Relaxed structures: BiTaSe4

In BiTaSe4, every Ta atom was replaced by V or Sb. Each began in the structure of BiTaSe4, and the atoms and the lattice relaxed within its symmetry.

BiTaSe4 (C2/m), relaxed in rev-vdW-DF2 (VASP):
{"group": "C2/m", "cell": {"a": 13.614, "b": 3.77, "c": 6.997, "beta": 118.79}, "sites": [["Bi", "2a", 0, 0, 0], ["Se", "4i", 0.1286, 0, 0.7681], ["Se", "4i", 0.1345, 0.5, 0.3381], ["Ta", "2d", 0, 0.5, 0.5]]}

BiVSe4 (C2/m), spin-polarized, relaxed in r2SCAN+D3(BJ) (VASP):
{"group": "C2/m", "cell": {"a": 12.991, "b": 3.69, "c": 6.932, "beta": 119.72}, "sites": [["Bi", "2a", 0, 0, 0], ["Se", "4i", 0.1268, 0, 0.7632], ["Se", "4i", 0.1382, 0.5, 0.3432], ["V", "2d", 0, 0.5, 0.5]]}

BiSbSe4 (C2/m), unstable to distortion according to a learned potential, relaxed in r2SCAN+D3(BJ) (VASP) (doubtful: it relaxed to a cell whose proportions differ from the given one's by over 8%):
{"group": "C2/m", "cell": {"a": 13.142, "b": 3.976, "c": 6.917, "beta": 115.49}, "sites": [["Bi", "2a", 0, 0, 0], ["Sb", "2d", 0, 0.5, 0.5], ["Se", "4i", 0.1386, 0.5, 0.3118], ["Se", "4i", 0.1386, 0, 0.7657]]}

BiVSe4 (C2/m), held on the lattice of BiTaSe4, spin-polarized, relaxed in rev-vdW-DF2 (VASP):
{"group": "C2/m", "cell": {"a": 13.614, "b": 3.77, "c": 6.997, "beta": 118.79}, "sites": [["Bi", "2a", 0, 0, 0], ["Se", "4i", 0.121, 0, 0.7546], ["Se", "4i", 0.1304, 0.5, 0.3444], ["V", "2d", 0, 0.5, 0.5]]}

BiVSe4 (C2/m), held on the lattice of BiTaSe4, spin-polarized, relaxed in r2SCAN+D3(BJ) (VASP):
{"group": "C2/m", "cell": {"a": 13.753, "b": 3.782, "c": 6.957, "beta": 118.48}, "sites": [["Bi", "2a", 0, 0, 0], ["Se", "4i", 0.1176, 0, 0.754], ["Se", "4i", 0.128, 0.5, 0.3346], ["V", "2d", 0, 0.5, 0.5]]}
